Sr3Sc4O9 (R3)

The starting structure is a calculated one from the Alexandria database (agm005580558).

How was it computed?
Structure relaxed by r2SCAN in our DFT code. Also run on that structure: the hybrid HSE06 (VASP). Relaxed separately: PBEsol (our DFT code).

Computing times, on virtual CPUs of a shared AMD EPYC server
Method | k-points | One run
r2SCAN (our DFT code) | 6×6×6 | 1.9 min on 1 CPU
PBEsol (our DFT code) | 6×6×6 | 82 s on 1 CPU
r2SCAN+D3(BJ) (our DFT code) | 6×6×6 | 71 s on 1 CPU
RS-DDH (VASP) | 3×3×3 | not given
HSE06 (VASP) | 3×3×3 | not given
One run is the wall time to compute the 16-atom cell from scratch, at fixed geometry with those k-points, plus any analysis of its bands, orbitals and charges, which differs between methods. One run of RS-DDH (VASP) leaves out the run for its permittivity.

Where are the atoms?
{"space_group": "R3 (No. 146, hexagonal axes)", "abc_angstrom": [5.671, 5.671, 23.605], "angles": [90, 90, 120], "sites": [["O", "9b", 0.0128, 0.5736, 0.0298], ["O", "9b", 0.3319, 0.1054, 0.2518], ["O", "9b", 0.5592, 0.0081, 0.1433], ["Sc", "3a", 0, 0, 0.3033], ["Sc", "3a", 0, 0, 0.4279], ["Sc", "3a", 0, 0, 0.7419], ["Sc", "3a", 0, 0, 0.8673], ["Sr", "3a", 0, 0, 0.0003], ["Sr", "3a", 0, 0, 0.1689], ["Sr", "3a", 0, 0, 0.5773]]}

Sc has 6 O at 2.05 to 2.29 Å.

What does the calculation predict?
Band gap (eV): r2SCAN gives 4.09, HSE06 gives 5.08, PBEsol gives 3.64
Formation energy (eV/atom): r2SCAN gives −3.535, PBEsol gives −3.332
Volume per atom (Å³): r2SCAN gives 13.70, PBEsol gives 13.48
Mean static permittivity: PBEsol gives 26.7
Bulk modulus (GPa): PBEsol gives 132
Harmonic-mean electron mass (m_e): r2SCAN gives 0.790, PBEsol gives 0.714

In r2SCAN the valence edge is mainly O p.

What is known of its stability?
At 0 K, r2SCAN finds no imaginary vibration at the zone centre.